Relaxed structures: K2Sc2As2O

In K2Sc2As2O, one K atom in 10 was replaced by Sr or Ba. All runs used one cell of 35 atoms, in which the atoms and the lattice relaxed.

K2Sc2As2O (I4/mmm), relaxed in r2SCAN:
{"group": "I4/mmm", "cell": {"a": 4.36, "c": 16.936}, "sites": [["As", "4e", 0, 0, 0.3935], ["K", "4e", 0, 0, 0.1796], ["O", "2a", 0, 0, 0], ["Sc", "4c", 0, 0.5, 0]]}

K2Sc2As2O (I4/mmm), relaxed in PBEsol:
{"group": "I4/mmm", "cell": {"a": 4.322, "c": 16.829}, "sites": [["As", "4e", 0, 0, 0.3933], ["K", "4e", 0, 0, 0.1791], ["O", "2a", 0, 0, 0], ["Sc", "4c", 0, 0.5, 0]]}

K2Sc2As2O (I4/mmm), relaxed in r2SCAN+D3(BJ):
{"group": "I4/mmm", "cell": {"a": 4.339, "c": 16.671}, "sites": [["As", "4e", 0, 0, 0.392], ["K", "4e", 0, 0, 0.1812], ["O", "2a", 0, 0, 0], ["Sc", "4c", 0, 0.5, 0]]}

Sr substituting for K in K2Sc2As2O (I4/mmm), 1 in 10, relaxed in r2SCAN:
{"group": "I4", "cell": {"a": 9.749, "c": 16.793}, "sites": [["As", "2a", 0, 0, 0.2056], ["As", "2a", 0, 0, 0.9889], ["As", "8c", 0.0988, 0.2954, 0.71], ["As", "8c", 0.1, 0.2997, 0.4939], ["K", "2a", 0, 0, 0.4185], ["K", "8c", 0.0983, 0.2996, 0.2805], ["K", "8c", 0.0996, 0.3019, 0.9211], ["O", "2a", 0, 0, 0.6044], ["O", "8c", 0.0989, 0.3004, 0.1005], ["Sc", "4b", 0, 0.5, 0.1013], ["Sc", "8c", 0.1002, 0.8005, 0.0999], ["Sc", "8c", 0.1007, 0.7982, 0.598], ["Sr", "2a", 0, 0, 0.765]]}

Sr substituting for K in K2Sc2As2O (I4/mmm), 1 in 10, relaxed in PBEsol:
{"group": "I4", "cell": {"a": 9.666, "c": 16.689}, "sites": [["As", "2a", 0, 0, 0.0061], ["As", "2a", 0, 0, 0.7892], ["As", "8c", 0.0987, 0.2953, 0.5102], ["As", "8c", 0.1, 0.3, 0.2938], ["K", "2a", 0, 0, 0.2189], ["K", "8c", 0.0986, 0.2999, 0.0802], ["K", "8c", 0.0995, 0.3013, 0.7212], ["O", "2a", 0, 0, 0.404], ["O", "8c", 0.099, 0.3004, 0.9006], ["Sc", "4b", 0, 0.5, 0.4014], ["Sc", "8c", 0.1002, 0.8004, 0.9001], ["Sc", "8c", 0.1007, 0.7982, 0.3978], ["Sr", "2a", 0, 0, 0.5642]]}

Sr substituting for K in K2Sc2As2O (I4/mmm), 1 in 10, relaxed in r2SCAN+D3(BJ):
{"group": "I4", "cell": {"a": 9.703, "c": 16.535}, "sites": [["As", "2a", 0, 0, 0.2066], ["As", "2a", 0, 0, 0.9866], ["As", "8c", 0.0988, 0.2955, 0.7114], ["As", "8c", 0.1001, 0.2997, 0.4924], ["K", "2a", 0, 0, 0.417], ["K", "8c", 0.0983, 0.2995, 0.2818], ["K", "8c", 0.0999, 0.3027, 0.9199], ["O", "2a", 0, 0, 0.6041], ["O", "8c", 0.0989, 0.3003, 0.1004], ["Sc", "4b", 0, 0.5, 0.1014], ["Sc", "8c", 0.1004, 0.8004, 0.0997], ["Sc", "8c", 0.1005, 0.7984, 0.598], ["Sr", "2a", 0, 0, 0.7685]]}

Ba substituting for K in K2Sc2As2O (I4/mmm), 1 in 10, relaxed in r2SCAN:
{"group": "I4", "cell": {"a": 9.76, "c": 16.906}, "sites": [["As", "2a", 0, 0, 0.2053], ["As", "2a", 0, 0, 0.9903], ["As", "8c", 0.0993, 0.2977, 0.7084], ["As", "8c", 0.1004, 0.2997, 0.4939], ["Ba", "2a", 0, 0, 0.7769], ["K", "2a", 0, 0, 0.4192], ["K", "8c", 0.0977, 0.2988, 0.2792], ["K", "8c", 0.1006, 0.3043, 0.9225], ["O", "2a", 0, 0, 0.6021], ["O", "8c", 0.0995, 0.3003, 0.0998], ["Sc", "4b", 0, 0.5, 0.1008], ["Sc", "8c", 0.0999, 0.8005, 0.0996], ["Sc", "8c", 0.1006, 0.7988, 0.5977]]}

Ba substituting for K in K2Sc2As2O (I4/mmm), 1 in 10, relaxed in PBEsol:
{"group": "I4", "cell": {"a": 9.675, "c": 16.786}, "sites": [["As", "2a", 0, 0, 0.2057], ["As", "2a", 0, 0, 0.99], ["As", "8c", 0.0993, 0.2974, 0.7088], ["As", "8c", 0.1003, 0.2999, 0.4939], ["Ba", "2a", 0, 0, 0.7757], ["K", "2a", 0, 0, 0.4196], ["K", "8c", 0.098, 0.2991, 0.279], ["K", "8c", 0.1004, 0.3038, 0.9225], ["O", "2a", 0, 0, 0.602], ["O", "8c", 0.0995, 0.3002, 0.0999], ["Sc", "4b", 0, 0.5, 0.1008], ["Sc", "8c", 0.0999, 0.8005, 0.0997], ["Sc", "8c", 0.1007, 0.7989, 0.5977]]}

Ba substituting for K in K2Sc2As2O (I4/mmm), 1 in 10, relaxed in r2SCAN+D3(BJ):
{"group": "I4", "cell": {"a": 9.713, "c": 16.655}, "sites": [["As", "2a", 0, 0, 0.2069], ["As", "2a", 0, 0, 0.9892], ["As", "8c", 0.0994, 0.2977, 0.7097], ["As", "8c", 0.1005, 0.2998, 0.4924], ["Ba", "2a", 0, 0, 0.7791], ["K", "2a", 0, 0, 0.4177], ["K", "8c", 0.0978, 0.2989, 0.2808], ["K", "8c", 0.1007, 0.3046, 0.921], ["O", "2a", 0, 0, 0.6017], ["O", "8c", 0.0995, 0.3003, 0.0998], ["Sc", "4b", 0, 0.5, 0.1008], ["Sc", "8c", 0.1, 0.8004, 0.0997], ["Sc", "8c", 0.1005, 0.7989, 0.5976]]}
